Orthorhombic Rb2TeS2 from first principles

The starting structure is a calculated one, made by putting other elements into a structure from the Materials Project or the Crystallography Open Database and relaxing it with the learned potential PET-OMat.

How was it computed?
r2SCAN: meta-GGA DFT (our DFT code), gave the structure
HSE06: hybrid DFT (our DFT code), at the r2SCAN geometry
PBEsol: plane-wave DFT (our DFT code), relaxed for itself

Computing times, on virtual CPUs of a shared Intel Xeon server
Method | k-points | One run
r2SCAN (our DFT code) | 4×4×4 | 2.8 min on 1 CPU
PBEsol (our DFT code) | 4×4×4 | 57 s on 1 CPU
r2SCAN+D4 (VASP) | 4×4×4 | not given
TASK (GPAW) | 4×4×4 | not given
B3PW91 (VASP) | 2×2×2 | not given
HSE06 (our DFT code) | 2×2×2 | 85 s on 1 CPU
One run is the wall time to compute the 10-atom cell from scratch, at fixed geometry with those k-points, plus any analysis of its bands, orbitals and charges, which differs between methods.

Spin-orbit coupling is left out of the properties listed below, though the crystal holds Te. The formation energy's elemental references include the S8 molecule.

Where are the atoms?
The crystal is orthorhombic (Cmc21). Its primitive cell in POSCAR format:
Rb2TeS2
1.0
2.2144 -6.2573 0
-6.6372 -0.0687 0
0 0 -7.906
S Rb Te
4 4 2
Direct
0.8984 0.5797 0.3281
0.1016 0.4203 0.8281
0.4203 0.1016 0.3281
0.5797 0.8984 0.8281
0.9294 0.0706 0.4991
0.0706 0.9294 0.9991
0.6068 0.3932 0.6929
0.3932 0.6068 0.1929
0.7183 0.2817 0.1463
0.2817 0.7183 0.6463

What is known of its stability?
At 0 K, r2SCAN finds no imaginary vibration at the zone centre.

What does the calculation predict?
Band gap (eV): r2SCAN gives 1.41, HSE06 gives 1.96, PBEsol gives 0.99
Formation energy (eV/atom): r2SCAN gives −0.996, PBEsol gives −0.841
Volume per atom (Å³): r2SCAN gives 32.95, PBEsol gives 30.71
Mean static permittivity: r2SCAN gives 8.4
Bulk modulus (GPa): PBEsol gives 19
Harmonic-mean electron mass (m_e): r2SCAN gives 0.561, PBEsol gives 0.556

In r2SCAN the valence edge is mainly S p and Te p; the conduction edge is mainly Te p and S p. The machine-learned potential PET-OMAD-S+D3(BJ) disagrees on the volume per atom, giving 28.30 Å³.